Relaxed structures: WAs2

In WAs2, one W atom in 12 was replaced by Te or Au. All runs used one cell of 36 atoms, in which the atoms and the lattice relaxed.

Te substituting for W in WAs2 (C2/m), 1 in 12, relaxed in r2SCAN:
36
Lattice="-0.7583 5.2231 -6.615 -0.7583 -5.2231 -6.615 -9.1955 0 -0.002" pbc="T T T"
As -7.12 0 -12.583
Te -9.632 0 -11.667
As -4.742 0 -10.287
As -9.205 -1.998 -10.103
As -9.205 1.998 -10.103
As -6.814 -1.796 -9.743
As -2.416 0 -9.685
As -6.814 1.796 -9.743
W -1.455 -1.666 -8.001
W -6.079 0 -8.006
W -1.455 1.666 -8.001
W -5.999 -3.376 -7.923
W -5.999 3.376 -7.923
As -8.717 0 -7.407
As -8.695 -3.332 -7.343
As -4.094 -1.68 -7.346
As -4.094 1.68 -7.346
As -8.695 3.332 -7.343
As -2.071 -3.32 -5.989
As -2.071 3.32 -5.989
As -6.681 -1.656 -5.938
As -2.112 0 -5.924
As -6.681 1.656 -5.938
W -4.704 -3.279 -5.341
W -9.338 -1.547 -5.29
W -4.737 0 -5.294
W -9.338 1.547 -5.29
W -4.704 3.279 -5.341
As -3.882 -1.715 -3.495
As -3.882 1.715 -3.495
As -8.445 0 -3.43
As -1.481 -1.665 -3.027
As -6.028 0 -2.981
As -1.481 1.665 -3.027
W -0.65 0 -1.214
As -3.301 0 -0.62

Te substituting for W in WAs2 (C2/m), 1 in 12, relaxed in PBEsol:
36
Lattice="-0.7759 5.1213 -6.6112 -0.7759 -5.1213 -6.6112 -9.1792 0 -0.0284" pbc="T T T"
As -7.162 0 -12.571
Te -9.696 0 -11.714
As -4.762 0 -10.281
As -9.215 -1.974 -10.111
As -9.215 1.974 -10.111
As -6.823 -1.763 -9.751
As -6.823 1.763 -9.751
As -2.424 0 -9.668
W -1.466 -1.661 -7.984
W -6.077 0 -8.007
W -1.466 1.661 -7.984
W -6.005 -3.325 -7.929
W -6.005 3.325 -7.929
As -8.671 -3.285 -7.378
As -4.093 -1.655 -7.369
As -8.704 0 -7.442
As -4.093 1.655 -7.369
As -8.671 3.285 -7.378
As -2.1 -3.274 -5.956
As -2.1 3.274 -5.956
As -6.704 -1.631 -5.936
As -2.148 0 -5.924
As -6.704 1.631 -5.936
W -4.713 -3.216 -5.347
W -9.344 -1.517 -5.321
W -4.756 0 -5.314
W -9.344 1.517 -5.321
W -4.713 3.216 -5.347
As -3.889 -1.676 -3.506
As -8.446 0 -3.455
As -3.889 1.676 -3.506
As -1.487 -1.629 -3.041
As -6.03 0 -3.014
As -1.487 1.629 -3.041
W -0.649 0 -1.215
As -3.287 0 -0.653

Au substituting for W in WAs2 (C2/m), 1 in 12, relaxed in r2SCAN:
36
Lattice="-0.7586 5.1584 -6.6366 -0.7586 -5.1584 -6.6366 -9.1313 0 -0.0099" pbc="T T T"
As -7.216 0 -12.654
Au -9.687 0 -11.839
As -4.679 0 -10.314
As -9.206 -1.859 -10.173
As -9.206 1.859 -10.173
As -6.8 -1.736 -9.79
As -2.282 0 -9.768
As -6.8 1.736 -9.79
W -5.955 -3.306 -7.955
W -1.413 -1.645 -8
W -6.006 0 -8.033
W -1.413 1.645 -8
W -5.955 3.306 -7.955
As -8.629 -3.305 -7.37
As -4.038 -1.668 -7.358
As -8.617 0 -7.414
As -4.038 1.668 -7.358
As -8.629 3.305 -7.37
As -2.072 -3.293 -6.015
As -2.072 3.293 -6.015
As -6.634 -1.64 -5.946
As -2.089 0 -5.911
As -6.634 1.64 -5.946
W -4.693 -3.283 -5.356
W -4.693 3.283 -5.356
W -9.283 -1.567 -5.299
W -4.698 0 -5.299
W -9.283 1.567 -5.299
As -3.864 -1.722 -3.514
As -3.864 1.722 -3.514
As -8.386 0 -3.426
As -1.461 -1.664 -3.037
As -5.978 0 -2.993
As -1.461 1.664 -3.037
W -0.624 0 -1.168
As -3.32 0 -0.648

Au substituting for W in WAs2 (C2/m), 1 in 12, relaxed in PBEsol:
36
Lattice="-0.7753 5.007 -6.6776 -0.7753 -5.007 -6.6776 -9.1275 0 -0.0333" pbc="T T T"
As -7.314 0 -12.716
Au -9.821 0 -11.994
As -4.679 0 -10.273
As -9.219 -1.787 -10.234
As -9.219 1.787 -10.234
As -6.814 -1.681 -9.835
As -2.287 0 -9.787
As -6.814 1.681 -9.835
W -6.009 0 -8.064
W -5.954 -3.306 -8.029
W -1.424 -1.638 -8.031
W -1.424 1.638 -8.031
W -5.954 3.306 -8.029
As -8.611 -3.242 -7.477
As -8.611 0 -7.476
As -8.611 3.242 -7.477
As -4.048 -1.664 -7.413
As -4.048 1.664 -7.413
As -2.098 -3.233 -6.027
As -6.649 -1.641 -5.972
As -2.119 0 -5.953
As -6.649 1.641 -5.972
As -2.098 3.233 -6.027
W -4.711 -3.281 -5.375
W -9.289 -1.546 -5.368
W -4.722 0 -5.36
W -9.289 1.546 -5.368
W -4.711 3.281 -5.375
As -3.879 -1.667 -3.564
As -3.879 1.667 -3.564
As -8.41 0 -3.501
As -1.469 -1.624 -3.089
As -6.005 0 -3.116
As -1.469 1.624 -3.089
W -0.624 0 -1.217
As -3.272 0 -0.71
